Trigonal MoVSeTe3 from first principles

The starting structure is that of Mo2SeTe3 (P3m1), with 1/2 of the Mo replaced by V in one ordered arrangement.

How was it computed?
We optimised the atoms and lattice with plane-wave rev-vdW-DF2 in VASP, keeping the symmetry. We then ran LDA (GPAW) on the result.

Computing times, on virtual CPUs of a shared server
Method | k-points | One run
rev-vdW-DF2 (VASP) | 12×12×3 | 2.6 min on 8 CPUs
r2SCAN+rVV10 (VASP) | 12×12×3 | 14 min on 4 CPUs
One run is the wall time to compute the 6-atom cell from scratch, at fixed geometry with those k-points, plus any analysis of its bands, orbitals and charges, which differs between methods.

The density of states is a broadened average over interpolated bands, and can be 20% or more from the value at the Fermi level itself. The orbitals' densities at the program's own Fermi level add up to more than the rev-vdW-DF2 density of states. Two such values in three are over 10% too low, and some by half. The spins were started parallel, and another order may lie lower.

What does the calculation predict?
Formation energy (eV/atom): rev-vdW-DF2 gives −0.360
Spin moment per atom (μB): rev-vdW-DF2 gives 0.14, LDA gives 0.11
Volume per atom (Å³): rev-vdW-DF2 gives 23.93
Density of states at E_F (states/eV per atom): rev-vdW-DF2 gives 0.29, LDA gives 0.44

It has no band gap in rev-vdW-DF2, and the states at the Fermi level are mainly V d.

Where are the atoms?
The crystal is trigonal (P3m1). Its primitive cell in fractional coordinates:
a, b, c = 3.49, 3.49, 13.61 Å; α, β, γ = 90°, 90°, 120°
V 0 0 0.2447
Se 0 0 0.8785
Mo 0.6667 0.3333 0.7615
Te 0.6667 0.3333 0.1146
Te 0.6667 0.3333 0.3752
Te 0 0 0.6255